Relaxed structures: TaIrNiZn

In TaIrNiZn, one Ir atom in 8 was replaced by Fe, Cu or Pt. All runs used one cell of 32 atoms, in which the atoms and the lattice relaxed.

TaIrNiZn (I-4m2), relaxed in PBEsol:
{"group": "I-4m2", "cell": {"a": 3.875, "c": 7.295}, "sites": [["Ir", "2d", 0, 0.5, 0.75], ["Ni", "2c", 0, 0.5, 0.25], ["Ta", "2a", 0, 0, 0], ["Zn", "2b", 0, 0, 0.5]]}

TaIrNiZn (I-4m2), relaxed in HSE06:
{"group": "I-4m2", "cell": {"a": 3.923, "c": 7.218}, "sites": [["Ir", "2d", 0, 0.5, 0.75], ["Ni", "2c", 0, 0.5, 0.25], ["Ta", "2a", 0, 0, 0], ["Zn", "2b", 0, 0, 0.5]]}

TaIrNiZn (I-4m2), relaxed in HISS:
{"group": "I-4m2", "cell": {"a": 3.917, "c": 7.16}, "sites": [["Ir", "2d", 0, 0.5, 0.75], ["Ni", "2c", 0, 0.5, 0.25], ["Ta", "2a", 0, 0, 0], ["Zn", "2b", 0, 0, 0.5]]}

Fe substituting for Ir in TaIrNiZn (I-4m2), 1 in 8, relaxed in r2SCAN:
{"group": "I-4m2", "cell": {"a": 7.794, "c": 14.461}, "sites": [["Fe", "2d", 0, 0.5, 0.75], ["Ir", "2c", 0, 0.5, 0.25], ["Ir", "4e", 0, 0, 0.2497], ["Ir", "8g", 0.2494, 0.2494, 0.5], ["Ni", "2a", 0, 0, 0], ["Ni", "2b", 0, 0, 0.5], ["Ni", "4f", 0, 0.5, 0.5005], ["Ni", "8h", 0.2495, 0.2505, 0.75], ["Ta", "8i", 0, 0.2498, 0.3752], ["Ta", "8i", 0, 0.2552, 0.8724], ["Zn", "8i", 0, 0.2485, 0.1246], ["Zn", "8i", 0, 0.2537, 0.6293]]}

Fe substituting for Ir in TaIrNiZn (I-4m2), 1 in 8, relaxed in PBEsol:
{"group": "I-4m2", "cell": {"a": 7.736, "c": 14.501}, "sites": [["Fe", "2d", 0, 0.5, 0.75], ["Ir", "2c", 0, 0.5, 0.25], ["Ir", "4e", 0, 0, 0.2497], ["Ir", "8g", 0.2495, 0.2495, 0.5], ["Ni", "2a", 0, 0, 0], ["Ni", "2b", 0, 0, 0.5], ["Ni", "4f", 0, 0.5, 0.5004], ["Ni", "8h", 0.2496, 0.2504, 0.75], ["Ta", "8i", 0, 0.2498, 0.3753], ["Ta", "8i", 0, 0.2553, 0.8723], ["Zn", "8i", 0, 0.2483, 0.1245], ["Zn", "8i", 0, 0.2533, 0.6291]]}

Fe substituting for Ir in TaIrNiZn (I-4m2), 1 in 8, relaxed in HSE06:
{"group": "I-4m2", "cell": {"a": 7.827, "c": 14.358}, "sites": [["Fe", "2d", 0, 0.5, 0.75], ["Ir", "2c", 0, 0.5, 0.25], ["Ir", "4e", 0, 0, 0.25], ["Ir", "8g", 0.2496, 0.2496, 0.5], ["Ni", "2a", 0, 0, 0], ["Ni", "2b", 0, 0, 0.5], ["Ni", "4f", 0, 0.5, 0.5007], ["Ni", "8h", 0.2497, 0.2503, 0.75], ["Ta", "8i", 0, 0.2501, 0.3751], ["Ta", "8i", 0, 0.255, 0.8723], ["Zn", "8i", 0, 0.2484, 0.1248], ["Zn", "8i", 0, 0.2536, 0.6291]]}

Fe substituting for Ir in TaIrNiZn (I-4m2), 1 in 8, relaxed in HISS:
{"group": "I-4m2", "cell": {"a": 7.821, "c": 14.227}, "sites": [["Fe", "2d", 0, 0.5, 0.75], ["Ir", "2c", 0, 0.5, 0.25], ["Ir", "4e", 0, 0, 0.2501], ["Ir", "8g", 0.2498, 0.2498, 0.5], ["Ni", "2a", 0, 0, 0], ["Ni", "2b", 0, 0, 0.5], ["Ni", "4f", 0, 0.5, 0.5009], ["Ni", "8h", 0.2498, 0.2502, 0.75], ["Ta", "8i", 0, 0.2503, 0.3751], ["Ta", "8i", 0, 0.2547, 0.8723], ["Zn", "8i", 0, 0.2486, 0.125], ["Zn", "8i", 0, 0.2536, 0.6291]]}

Cu substituting for Ir in TaIrNiZn (I-4m2), 1 in 8, relaxed in r2SCAN:
{"group": "I-4m2", "cell": {"a": 7.84, "c": 14.388}, "sites": [["Cu", "2d", 0, 0.5, 0.75], ["Ir", "2c", 0, 0.5, 0.25], ["Ir", "4e", 0, 0, 0.2507], ["Ir", "8g", 0.2499, 0.2499, 0.5], ["Ni", "2a", 0, 0, 0], ["Ni", "2b", 0, 0, 0.5], ["Ni", "4f", 0, 0.5, 0.5035], ["Ni", "8h", 0.2494, 0.2506, 0.25], ["Ta", "8i", 0, 0.2469, 0.8746], ["Ta", "8i", 0, 0.2501, 0.3752], ["Zn", "8i", 0, 0.2515, 0.1249], ["Zn", "8i", 0, 0.2563, 0.6299]]}

Cu substituting for Ir in TaIrNiZn (I-4m2), 1 in 8, relaxed in PBEsol:
{"group": "I-4m2", "cell": {"a": 7.777, "c": 14.441}, "sites": [["Cu", "2d", 0, 0.5, 0.75], ["Ir", "2c", 0, 0.5, 0.25], ["Ir", "4e", 0, 0, 0.2505], ["Ir", "8g", 0.2499, 0.2499, 0.5], ["Ni", "2a", 0, 0, 0], ["Ni", "2b", 0, 0, 0.5], ["Ni", "4f", 0, 0.5, 0.5034], ["Ni", "8h", 0.2494, 0.2506, 0.25], ["Ta", "8i", 0, 0.247, 0.8746], ["Ta", "8i", 0, 0.25, 0.3753], ["Zn", "8i", 0, 0.2515, 0.1248], ["Zn", "8i", 0, 0.2559, 0.6296]]}

Cu substituting for Ir in TaIrNiZn (I-4m2), 1 in 8, relaxed in HSE06:
{"group": "I-4m2", "cell": {"a": 7.878, "c": 14.285}, "sites": [["Cu", "2d", 0, 0.5, 0.75], ["Ir", "2c", 0, 0.5, 0.25], ["Ir", "4e", 0, 0, 0.2509], ["Ir", "8g", 0.2498, 0.2498, 0], ["Ni", "2a", 0, 0, 0], ["Ni", "2b", 0, 0, 0.5], ["Ni", "4f", 0, 0.5, 0.504], ["Ni", "8h", 0.2484, 0.2516, 0.25], ["Ta", "8i", 0, 0.2458, 0.8748], ["Ta", "8i", 0, 0.2506, 0.3754], ["Zn", "8i", 0, 0.2517, 0.1249], ["Zn", "8i", 0, 0.2558, 0.6295]]}

Cu substituting for Ir in TaIrNiZn (I-4m2), 1 in 8, relaxed in HISS:
{"group": "I-4m2", "cell": {"a": 7.867, "c": 14.168}, "sites": [["Cu", "2d", 0, 0.5, 0.75], ["Ir", "2c", 0, 0.5, 0.25], ["Ir", "4e", 0, 0, 0.2509], ["Ir", "8g", 0.2498, 0.2498, 0], ["Ni", "2a", 0, 0, 0], ["Ni", "2b", 0, 0, 0.5], ["Ni", "4f", 0, 0.5, 0.5039], ["Ni", "8h", 0.2482, 0.2518, 0.25], ["Ta", "8i", 0, 0.2459, 0.8747], ["Ta", "8i", 0, 0.2507, 0.3754], ["Zn", "8i", 0, 0.2516, 0.1249], ["Zn", "8i", 0, 0.2556, 0.6295]]}

Pt substituting for Ir in TaIrNiZn (I-4m2), 1 in 8, relaxed in r2SCAN:
{"group": "I-4m2", "cell": {"a": 7.827, "c": 14.534}, "sites": [["Ir", "2c", 0, 0.5, 0.25], ["Ir", "4e", 0, 0, 0.2502], ["Ir", "8g", 0.25, 0.25, 0], ["Ni", "2a", 0, 0, 0], ["Ni", "2b", 0, 0, 0.5], ["Ni", "4f", 0, 0.5, 0.5007], ["Ni", "8h", 0.2497, 0.2503, 0.25], ["Pt", "2d", 0, 0.5, 0.75], ["Ta", "8i", 0, 0.2471, 0.8764], ["Ta", "8i", 0, 0.2498, 0.3749], ["Zn", "8i", 0, 0.2502, 0.6247], ["Zn", "8i", 0, 0.2511, 0.125]]}

Pt substituting for Ir in TaIrNiZn (I-4m2), 1 in 8, relaxed in PBEsol:
{"group": "I-4m2", "cell": {"a": 7.761, "c": 14.593}, "sites": [["Ir", "2c", 0, 0.5, 0.25], ["Ir", "4e", 0, 0, 0.2502], ["Ir", "8g", 0.2499, 0.2499, 0], ["Ni", "2a", 0, 0, 0], ["Ni", "2b", 0, 0, 0.5], ["Ni", "4f", 0, 0.5, 0.5008], ["Ni", "8h", 0.2498, 0.2502, 0.25], ["Pt", "2d", 0, 0.5, 0.75], ["Ta", "8i", 0, 0.2471, 0.8763], ["Ta", "8i", 0, 0.2499, 0.375], ["Zn", "8i", 0, 0.2502, 0.6247], ["Zn", "8i", 0, 0.2511, 0.125]]}

Pt substituting for Ir in TaIrNiZn (I-4m2), 1 in 8, relaxed in HSE06:
{"group": "I-4m2", "cell": {"a": 7.87, "c": 14.396}, "sites": [["Ir", "2c", 0, 0.5, 0.25], ["Ir", "4e", 0, 0, 0.2503], ["Ir", "8g", 0.2498, 0.2498, 0], ["Ni", "2a", 0, 0, 0], ["Ni", "2b", 0, 0, 0.5], ["Ni", "4f", 0, 0.5, 0.5007], ["Ni", "8h", 0.2495, 0.2505, 0.25], ["Pt", "2d", 0, 0.5, 0.75], ["Ta", "8i", 0, 0.2468, 0.8763], ["Ta", "8i", 0, 0.2499, 0.3749], ["Zn", "8i", 0, 0.2501, 0.6247], ["Zn", "8i", 0, 0.2512, 0.125]]}

Pt substituting for Ir in TaIrNiZn (I-4m2), 1 in 8, relaxed in HISS:
{"group": "I-4m2", "cell": {"a": 7.858, "c": 14.285}, "sites": [["Ir", "2c", 0, 0.5, 0.25], ["Ir", "4e", 0, 0, 0.2502], ["Ir", "8g", 0.2498, 0.2498, 0], ["Ni", "2a", 0, 0, 0], ["Ni", "2b", 0, 0, 0.5], ["Ni", "4f", 0, 0.5, 0.5007], ["Ni", "8h", 0.2494, 0.2506, 0.25], ["Pt", "2d", 0, 0.5, 0.75], ["Ta", "8i", 0, 0.2469, 0.8762], ["Ta", "8i", 0, 0.2499, 0.3749], ["Zn", "8i", 0, 0.25, 0.6247], ["Zn", "8i", 0, 0.2512, 0.1251]]}
